Relaxed structures: ZnPbCl6

In a sheet of ZnPbCl6, a fraction x of the Pb atoms was replaced by Si. Every composition used one cell of 24 atoms with 3 of these sites, and the atoms and the in-plane lattice relaxed.

A sheet of ZnPbCl6, relaxed in r2SCAN (VASP):
24
Lattice="0.009 11.0259 0 -9.5533 -5.5052 0 0 0 15.8606" pbc="T T F"
Cl -6.876 -0.763 6.49
Cl -3.593 0.828 6.49
Cl -7.035 2.705 6.49
Cl -0.669 2.7 6.49
Cl -3.689 4.748 6.49
Cl -6.771 6.344 6.49
Cl -0.405 6.339 6.49
Cl -3.847 8.216 6.49
Cl -0.501 10.258 6.49
Pb -4.775 -0.915 7.93
Zn -7.957 0.925 7.93
Zn -1.591 0.92 7.93
Pb -7.954 4.601 7.93
Pb -1.588 4.595 7.93
Zn -4.769 6.436 7.93
Cl -9.142 -4.68 9.37
Cl -5.697 -2.809 9.37
Cl -9.04 -0.761 9.37
Cl -2.674 -0.766 9.37
Cl -5.954 0.83 9.37
Cl -8.875 2.707 9.37
Cl -2.509 2.701 9.37
Cl -5.852 4.749 9.37
Cl -2.767 6.341 9.37

A sheet of ZnPbCl6, relaxed in LDA (SIESTA):
24
Lattice="0.0088 10.7658 0 -9.3279 -5.3753 0 0 0 15.8606" pbc="T T F"
Cl -6.771 -0.784 6.48
Cl -3.513 0.878 6.48
Cl -6.807 2.611 6.48
Cl -0.591 2.606 6.48
Cl -3.659 4.597 6.48
Cl -6.616 6.264 6.48
Cl -0.401 6.258 6.48
Cl -3.694 7.991 6.48
Cl -0.547 9.977 6.48
Pb -4.662 -0.893 7.93
Zn -7.769 0.904 7.93
Zn -1.553 0.898 7.93
Pb -7.766 4.492 7.93
Pb -1.55 4.487 7.93
Zn -4.657 6.284 7.93
Cl -8.921 -4.5 9.381
Cl -5.625 -2.773 9.381
Cl -8.769 -0.782 9.381
Cl -2.553 -0.787 9.381
Cl -5.809 0.88 9.381
Cl -8.728 2.612 9.381
Cl -2.513 2.607 9.381
Cl -5.657 4.598 9.381
Cl -2.697 6.26 9.381

A sheet of Zn3Pb2SiCl18, relaxed in r2SCAN (VASP):
24
Lattice="0.0089 10.8329 0 -9.386 -5.4088 0 0 0 15.8051" pbc="T T F"
Cl -7.027 2.582 6.434
Cl -6.529 6.171 6.434
Cl -0.501 10.216 6.434
Cl -6.801 -0.845 6.476
Cl -3.59 0.901 6.476
Cl -3.675 8.08 6.476
Cl -0.699 2.926 6.605
Cl -3.367 4.564 6.605
Cl -0.614 6.055 6.605
Pb -4.692 -0.899 7.901
Zn -7.927 0.846 7.903
Zn -1.563 1.031 7.903
Pb -7.814 4.52 7.904
Si -1.56 4.515 7.903
Zn -4.576 6.26 7.903
Cl -9.139 -0.847 9.2
Cl -2.423 2.927 9.2
Cl -2.503 6.057 9.2
Cl -8.922 -4.511 9.329
Cl -8.825 2.668 9.329
Cl -5.705 4.571 9.329
Cl -5.482 -2.836 9.371
Cl -2.618 -0.615 9.371
Cl -5.974 0.754 9.371

A sheet of Zn3Pb2SiCl18, relaxed in PBEsol (VASP):
24
Lattice="0.0088 10.7758 0 -9.3366 -5.3803 0 0 0 15.8051" pbc="T T F"
Cl -6.993 2.559 6.436
Cl -6.486 6.141 6.436
Cl -0.504 10.169 6.436
Cl -6.774 -0.832 6.477
Cl -3.559 0.899 6.477
Cl -3.659 8.026 6.477
Cl -0.694 2.907 6.605
Cl -3.352 4.541 6.605
Cl -0.608 6.026 6.605
Pb -4.667 -0.894 7.901
Zn -7.885 0.841 7.903
Zn -1.555 1.025 7.903
Pb -7.773 4.496 7.904
Si -1.552 4.491 7.903
Zn -4.552 6.227 7.903
Cl -9.087 -0.843 9.2
Cl -2.412 2.908 9.2
Cl -2.492 6.028 9.2
Cl -8.887 -4.484 9.328
Cl -8.775 2.642 9.328
Cl -5.666 4.555 9.328
Cl -5.45 -2.83 9.369
Cl -2.599 -0.605 9.369
Cl -5.951 0.752 9.369

A sheet of Zn3Pb2SiCl18, relaxed in LDA (SIESTA):
24
Lattice="0.0087 10.6018 0 -9.1857 -5.2934 0 0 0 15.8051" pbc="T T F"
Cl -6.817 2.497 6.426
Cl -6.394 6.106 6.426
Cl -0.546 9.961 6.426
Cl -6.714 -0.868 6.473
Cl -3.521 0.953 6.473
Cl -3.531 7.878 6.473
Cl -0.641 2.849 6.592
Cl -3.329 4.437 6.592
Cl -0.61 5.97 6.592
Pb -4.591 -0.88 7.9
Zn -7.756 0.829 7.903
Zn -1.529 1.007 7.903
Pb -7.648 4.424 7.905
Si -1.527 4.419 7.903
Zn -4.48 6.127 7.903
Cl -8.91 -0.859 9.213
Cl -2.415 2.85 9.213
Cl -2.441 5.972 9.213
Cl -8.724 -4.344 9.332
Cl -8.702 2.582 9.332
Cl -5.525 4.431 9.332
Cl -5.425 -2.805 9.379
Cl -2.507 -0.639 9.379
Cl -5.842 0.805 9.379

A sheet of Zn3PbSi2Cl18, relaxed in r2SCAN (VASP):
24
Lattice="0.0087 10.6264 0 -9.2071 -5.3057 0 0 0 15.7331" pbc="T T F"
Cl -6.797 2.54 6.4
Cl -6.459 6.133 6.4
Cl -0.533 9.935 6.4
Cl -0.744 2.804 6.544
Cl -3.331 4.561 6.544
Cl -0.516 5.922 6.544
Cl -6.412 -0.909 6.593
Cl -3.721 0.699 6.593
Cl -3.665 8.191 6.593
Si -1.53 4.429 7.849
Si -4.602 -0.882 7.885
Zn -7.668 0.777 7.867
Zn -1.632 0.944 7.867
Pb -7.665 4.434 7.867
Zn -4.497 6.26 7.867
Cl -8.928 -0.907 9.14
Cl -2.462 2.877 9.14
Cl -2.409 6.012 9.14
Cl -5.39 -2.506 9.189
Cl -2.802 -0.753 9.189
Cl -5.614 0.613 9.189
Cl -8.877 -4.491 9.334
Cl -8.537 2.541 9.334
Cl -5.59 4.625 9.334

A sheet of Zn3PbSi2Cl18, relaxed in PBEsol (VASP):
24
Lattice="0.0087 10.5693 0 -9.1576 -5.2772 0 0 0 15.7331" pbc="T T F"
Cl -6.762 2.514 6.402
Cl -6.413 6.105 6.402
Cl -0.54 9.889 6.402
Cl -0.742 2.784 6.544
Cl -3.316 4.54 6.544
Cl -0.508 5.891 6.544
Cl -6.381 -0.906 6.592
Cl -3.7 0.7 6.592
Cl -3.642 8.144 6.592
Si -1.522 4.405 7.847
Si -4.577 -0.877 7.886
Zn -7.627 0.77 7.867
Zn -1.626 0.941 7.867
Pb -7.624 4.41 7.867
Zn -4.47 6.228 7.867
Cl -8.876 -0.904 9.141
Cl -2.451 2.859 9.141
Cl -2.397 5.983 9.141
Cl -5.36 -2.497 9.19
Cl -2.784 -0.745 9.19
Cl -5.589 0.61 9.19
Cl -8.841 -4.462 9.331
Cl -8.489 2.515 9.331
Cl -5.551 4.608 9.331

A sheet of Zn3PbSi2Cl18, relaxed in LDA (SIESTA):
24
Lattice="0.0085 10.4102 0 -9.0198 -5.1977 0 0 0 15.7331" pbc="T T F"
Cl -6.599 2.46 6.395
Cl -6.333 6.074 6.395
Cl -0.576 9.695 6.395
Cl -0.684 2.732 6.534
Cl -3.298 4.436 6.534
Cl -0.515 5.848 6.534
Cl -6.315 -0.916 6.581
Cl -3.65 0.727 6.581
Cl -3.552 8.008 6.581
Si -1.499 4.339 7.847
Si -4.508 -0.864 7.886
Zn -7.512 0.761 7.867
Zn -1.599 0.925 7.867
Pb -7.509 4.344 7.867
Zn -4.405 6.133 7.867
Cl -5.326 -2.469 9.199
Cl -8.712 -0.914 9.153
Cl -2.709 -0.769 9.199
Cl -5.49 0.647 9.199
Cl -2.45 2.802 9.153
Cl -2.355 5.931 9.153
Cl -8.691 -4.334 9.338
Cl -8.423 2.461 9.338
Cl -5.422 4.494 9.338

A sheet of ZnSiCl6, relaxed in r2SCAN (VASP):
24
Lattice="0.0085 10.4141 0 -9.0231 -5.1997 0 0 0 15.6612" pbc="T T F"
Cl -6.311 -0.808 6.527
Cl -3.561 0.668 6.527
Cl -6.66 2.757 6.527
Cl -0.648 2.752 6.527
Cl -3.301 4.397 6.527
Cl -6.563 5.877 6.527
Cl -0.55 5.872 6.527
Cl -3.65 7.962 6.527
Cl -0.29 9.601 6.527
Si -4.51 -0.864 7.831
Zn -7.515 0.874 7.831
Zn -1.502 0.869 7.831
Si -7.512 4.345 7.831
Si -1.5 4.34 7.831
Zn -4.504 6.079 7.831
Cl -8.467 -4.535 9.134
Cl -5.365 -2.451 9.134
Cl -8.721 -0.806 9.134
Cl -2.709 -0.811 9.134
Cl -5.457 0.669 9.134
Cl -8.367 2.759 9.134
Cl -2.354 2.754 9.134
Cl -5.711 4.399 9.134
Cl -2.446 5.874 9.134

A sheet of ZnSiCl6, relaxed in LDA (SIESTA):
24
Lattice="0.0084 10.2051 0 -8.842 -5.0953 0 0 0 15.6612" pbc="T T F"
Cl -6.219 -0.822 6.516
Cl -3.498 0.699 6.516
Cl -6.484 2.687 6.516
Cl -0.592 2.682 6.516
Cl -3.269 4.279 6.516
Cl -6.44 5.804 6.516
Cl -0.548 5.799 6.516
Cl -3.533 7.787 6.516
Cl -0.319 9.379 6.516
Si -4.42 -0.847 7.831
Zn -7.364 0.856 7.831
Zn -1.472 0.852 7.831
Si -7.361 4.258 7.831
Si -1.469 4.253 7.831
Zn -4.414 5.957 7.831
Cl -8.289 -4.4 9.145
Cl -5.3 -2.416 9.145
Cl -8.512 -0.82 9.145
Cl -2.62 -0.825 9.145
Cl -5.339 0.7 9.145
Cl -8.242 2.689 9.145
Cl -2.35 2.684 9.145
Cl -5.562 4.28 9.145
Cl -2.388 5.801 9.145
